Relaxed structures: PtAl2

The amount of Zn in PtAl2 was varied, by putting it in place of one Pt atom in cells of 48, 24 and 12 atoms. In each cell the atoms and the lattice relaxed.

PtAl2 (Fm-3m), relaxed in SOGGA11 (VASP):
{"group": "Fm-3m", "cell": {"a": 5.916}, "sites": [["Al", "8c", 0.25, 0.25, 0.25], ["Pt", "4a", 0, 0, 0]]}

PtAl2 (Fm-3m), relaxed in optB88-vdW (SIESTA):
{"group": "Fm-3m", "cell": {"a": 5.989}, "sites": [["Al", "8c", 0.25, 0.25, 0.25], ["Pt", "4a", 0, 0, 0]]}

Zn substituting for Pt in PtAl2 (Fm-3m), 6.25% Zn, relaxed in r2SCAN (our DFT code):
{"group": "Im-3m", "cell": {"a": 11.813}, "sites": [["Al", "16f", 0.1269, 0.1269, 0.1269], ["Al", "48k", 0.1244, 0.375, 0.375], ["Pt", "6b", 0, 0, 0.5], ["Pt", "24h", 0, 0.2497, 0.2497], ["Zn", "2a", 0, 0, 0]]}

Zn substituting for Pt in PtAl2 (Fm-3m), 6.25% Zn, relaxed in PBEsol (our DFT code):
{"group": "Im-3m", "cell": {"a": 11.797}, "sites": [["Al", "16f", 0.1268, 0.1268, 0.1268], ["Al", "48k", 0.1244, 0.375, 0.375], ["Pt", "6b", 0, 0, 0.5], ["Pt", "24h", 0, 0.2497, 0.2497], ["Zn", "2a", 0, 0, 0]]}

Zn substituting for Pt in PtAl2 (Fm-3m), 6.25% Zn, relaxed in SOGGA11 (VASP):
{"group": "Im-3m", "cell": {"a": 11.853}, "sites": [["Al", "16f", 0.129, 0.129, 0.129], ["Al", "48k", 0.124, 0.3751, 0.3751], ["Pt", "6b", 0, 0, 0.5], ["Pt", "24h", 0, 0.2499, 0.2499], ["Zn", "2a", 0, 0, 0]]}

Zn substituting for Pt in PtAl2 (Fm-3m), 6.25% Zn, relaxed in HSE06 (our DFT code):
{"group": "Im-3m", "cell": {"a": 11.819}, "sites": [["Al", "16f", 0.128, 0.128, 0.128], ["Al", "48k", 0.1242, 0.375, 0.375], ["Pt", "6b", 0, 0, 0.5], ["Pt", "24h", 0, 0.2497, 0.2497], ["Zn", "2a", 0, 0, 0]]}

Zn substituting for Pt in PtAl2 (Fm-3m), 12.5% Zn, relaxed in r2SCAN (our DFT code):
{"group": "Fm-3m", "cell": {"a": 11.812}, "sites": [["Al", "32f", 0.1249, 0.1249, 0.3751], ["Al", "32f", 0.1266, 0.1266, 0.1266], ["Pt", "4b", 0, 0, 0.5], ["Pt", "24d", 0, 0.25, 0.25], ["Zn", "4a", 0, 0, 0]]}

Zn substituting for Pt in PtAl2 (Fm-3m), 12.5% Zn, relaxed in PBEsol (our DFT code):
{"group": "Fm-3m", "cell": {"a": 11.796}, "sites": [["Al", "32f", 0.1249, 0.1249, 0.3751], ["Al", "32f", 0.1265, 0.1265, 0.1265], ["Pt", "4b", 0, 0, 0.5], ["Pt", "24d", 0, 0.25, 0.25], ["Zn", "4a", 0, 0, 0]]}

Zn substituting for Pt in PtAl2 (Fm-3m), 12.5% Zn, relaxed in SOGGA11 (VASP):
{"group": "Fm-3m", "cell": {"a": 11.866}, "sites": [["Al", "32f", 0.1244, 0.1244, 0.3756], ["Al", "32f", 0.1286, 0.1286, 0.1286], ["Pt", "4b", 0, 0, 0.5], ["Pt", "24d", 0, 0.25, 0.25], ["Zn", "4a", 0, 0, 0]]}

Zn substituting for Pt in PtAl2 (Fm-3m), 12.5% Zn, relaxed in HSE06 (our DFT code):
{"group": "Fm-3m", "cell": {"a": 11.824}, "sites": [["Al", "32f", 0.1248, 0.1248, 0.3752], ["Al", "32f", 0.1276, 0.1276, 0.1276], ["Pt", "4b", 0, 0, 0.5], ["Pt", "24d", 0, 0.25, 0.25], ["Zn", "4a", 0, 0, 0]]}

Zn substituting for Pt in PtAl2 (Fm-3m), 25% Zn, relaxed in r2SCAN (our DFT code):
{"group": "Pm-3m", "cell": {"a": 5.908}, "sites": [["Al", "8g", 0.2527, 0.2527, 0.2527], ["Pt", "3c", 0, 0.5, 0.5], ["Zn", "1a", 0, 0, 0]]}

Zn substituting for Pt in PtAl2 (Fm-3m), 25% Zn, relaxed in PBEsol (our DFT code):
{"group": "Pm-3m", "cell": {"a": 5.9}, "sites": [["Al", "8g", 0.2525, 0.2525, 0.2525], ["Pt", "3c", 0, 0.5, 0.5], ["Zn", "1a", 0, 0, 0]]}

Zn substituting for Pt in PtAl2 (Fm-3m), 25% Zn, relaxed in SOGGA11 (VASP):
{"group": "Pm-3m", "cell": {"a": 5.948}, "sites": [["Al", "8g", 0.2557, 0.2557, 0.2557], ["Pt", "3c", 0, 0.5, 0.5], ["Zn", "1a", 0, 0, 0]]}

Zn substituting for Pt in PtAl2 (Fm-3m), 25% Zn, relaxed in vdW-DF3-opt1 (Quantum ESPRESSO):
{"group": "Pm-3m", "cell": {"a": 5.906}, "sites": [["Al", "8g", 0.2518, 0.2518, 0.2518], ["Pt", "3c", 0, 0.5, 0.5], ["Zn", "1a", 0, 0, 0]]}

Zn substituting for Pt in PtAl2 (Fm-3m), 25% Zn, relaxed in LAK (VASP):
{"group": "Pm-3m", "cell": {"a": 5.932}, "sites": [["Al", "8g", 0.2534, 0.2534, 0.2534], ["Pt", "3c", 0, 0.5, 0.5], ["Zn", "1a", 0, 0, 0]]}

Zn substituting for Pt in PtAl2 (Fm-3m), 25% Zn, relaxed in HSE06 (our DFT code):
{"group": "Pm-3m", "cell": {"a": 5.921}, "sites": [["Al", "8g", 0.2546, 0.2546, 0.2546], ["Pt", "3c", 0, 0.5, 0.5], ["Zn", "1a", 0, 0, 0]]}

Zn substituting for Pt in PtAl2 (Fm-3m), 25% Zn, relaxed in optB88-vdW (SIESTA):
{"group": "Pm-3m", "cell": {"a": 5.985}, "sites": [["Al", "8g", 0.2518, 0.2518, 0.2518], ["Pt", "3c", 0, 0.5, 0.5], ["Zn", "1a", 0, 0, 0]]}
